Fe2GaC (P63/mmc)

This crystal was built from Cr2GaC (P63/mmc) by replacing Cr by Fe.

Method
Our DFT code relaxed the cell in r2SCAN, with our DFT code's soft PAW datasets, plane waves to 500 eV, Gaussian smearing of 0.1 eV. A copy was also relaxed with PBEsol (our DFT code) and the machine-learned potential SevenNet-0.

Computing times, on virtual CPUs of a shared AMD EPYC server
Method | k-points | One run
r2SCAN (our DFT code) | 16×16×3 | 85 s on 1 CPU
PBEsol (our DFT code) | 16×16×3 | 51 s on 1 CPU
r2SCAN+SOC (VASP) | 16×16×3 | not given
SCAN (GPAW) | 16×16×3 | not given
MS1 (VASP) | 16×16×3 | not given
SevenNet-0 | n/a | under 1 s on 1 CPU
PBEsol+DMFT (w2dynamics) | 20×20×4 | not given
One run is the wall time to compute the 8-atom cell from scratch, at fixed geometry with those k-points, plus any analysis of its bands, orbitals and charges, which differs between methods. DMFT's k-points and times are for primitive cells, which can have fewer atoms, and one run covers its bands and all the iterations of its loop.

r2SCAN tends to overstate a metal's moments. The formation energy's elemental references include diamond-cubic C. Bulk Fe2GaC was computed with parallel spins. At its relaxed geometry under PBEsol, the lower of two antiparallel starts ends about 30 meV per magnetic atom lower, so the moment, gap and stability given are not the ground state's. That test may not hold for r2SCAN, which finds much larger moments.

Structure
{"space_group": "P63/mmc (No. 194)", "abc_angstrom": [2.831, 2.831, 12.211], "angles": [90, 90, 120], "sites": [["C", "2a", 0, 0, 0], ["Fe", "4f", 0.6667, 0.3333, 0.0837], ["Ga", "2c", 0.3333, 0.6667, 0.25]]}

Properties
Property | r2SCAN | PBEsol | SevenNet-0
Formation energy (eV/atom) | 0.111 | −0.110 | −0.128
Spin moment per atom (μB) | 0.76 | 0.37 | n/a
Volume per atom (Å³) | 10.59 | 10.29 | 10.85
Bulk modulus (GPa) | 184 | 204 | 137

It has no band gap in r2SCAN, and the states at the Fermi level are mainly Fe d. Dynamical mean-field theory (PBEsol+DMFT in w2dynamics; U = 6.6 eV and J = 0.82 eV on Fe d) describes the paramagnet at 600 K. Such results depend on U and J. The paramagnet is a metal whose quasiparticles are damped, so its mass enhancement is rough. It has a mass enhancement of 2.1 and unscreened d moments of up to 0.7 μB.

Stability
At 0 K, PBEsol finds no imaginary vibration at the zone centre. In r2SCAN it is unstable against its elements.